Relaxed structures: CrFeO3

One point defect at a time was put into CrFeO3: Cr vacancy; Cr-on-Fe antisite. The perfect cell has 40 atoms. Its lattice was held, and the atoms relaxed.

CrFeO3 (R-3), spin-polarized, relaxed in PBE (VASP):
{"group": "R-3", "cell": {"a": 5.029, "c": 13.723}, "sites": [["Cr", "6c", 0, 0, 0.1562], ["Fe", "6c", 0, 0, 0.3626], ["O", "18f", 0.0117, 0.3161, 0.7545]]}

A neutral Cr vacancy in CrFeO3 (R-3), 40-atom cell, spin-polarized, relaxed in PBE (VASP):
{"group": "R3", "cell": {"a": 10.059, "c": 13.723}, "sites": [["Cr", "3a", 0, 0, 0.1567], ["Cr", "9b", 0.1706, 0.3418, 0.1803], ["Cr", "9b", 0.1719, 0.8183, 0.4859], ["Fe", "3a", 0, 0, 0.365], ["Fe", "3a", 0, 0, 0.6562], ["Fe", "9b", 0.003, 0.4994, 0.6377], ["Fe", "9b", 0.1657, 0.338, 0.6959], ["O", "9b", 0.0027, 0.1634, 0.5817], ["O", "9b", 0.01, 0.6742, 0.5732], ["O", "9b", 0.0106, 0.1602, 0.2472], ["O", "9b", 0.015, 0.3423, 0.0919], ["O", "9b", 0.0189, 0.8414, 0.0879], ["O", "9b", 0.1568, 0.6729, 0.0881], ["O", "9b", 0.1572, 0.464, 0.5836], ["O", "9b", 0.1633, 0.1519, 0.7394]]}

A neutral Cr-on-Fe antisite in CrFeO3 (R-3), 40-atom cell, spin-polarized, relaxed in PBE (VASP):
{"group": "R3", "cell": {"a": 10.059, "c": 13.723}, "sites": [["Cr", "3a", 0, 0, 0.1568], ["Cr", "3a", 0, 0, 0.6503], ["Cr", "3a", 0, 0, 0.8452], ["Cr", "9b", 0.0017, 0.5015, 0.156], ["Cr", "9b", 0.1671, 0.8329, 0.1776], ["Fe", "3a", 0, 0, 0.3626], ["Fe", "9b", 0.166, 0.3367, 0.6946], ["Fe", "9b", 0.1665, 0.8321, 0.9713], ["O", "9b", 0.0037, 0.6575, 0.2438], ["O", "9b", 0.0066, 0.1588, 0.2458], ["O", "9b", 0.0106, 0.1783, 0.5804], ["O", "9b", 0.0147, 0.8396, 0.0876], ["O", "9b", 0.0149, 0.3395, 0.0891], ["O", "9b", 0.1555, 0.1495, 0.7497], ["O", "9b", 0.1608, 0.6759, 0.087], ["O", "9b", 0.1726, 0.4906, 0.5787]]}
